Relaxed structures: AgInSn

In AgInSn, every In atom was replaced by Al, Ga or Au. Each began in the structure of AgInSn, and the atoms and the lattice relaxed within its symmetry.

AgGaSn (I4mm), unstable to distortion according to a learned potential, relaxed in PBEsol (VASP):
{"group": "I4mm", "cell": {"a": 3.157, "c": 12.066}, "sites": [["Ag", "2a", 0, 0, 0.0118], ["Ga", "2a", 0, 0, 0.6513], ["Sn", "2a", 0, 0, 0.3368]]}

AgAlSn (I4mm), held on the lattice of AgInSn, relaxed in PBEsol (VASP):
{"group": "I4mm", "cell": {"a": 3.254, "c": 12.618}, "sites": [["Ag", "2a", 0, 0, 0.019], ["Al", "2a", 0, 0, 0.6456], ["Sn", "2a", 0, 0, 0.3353]]}
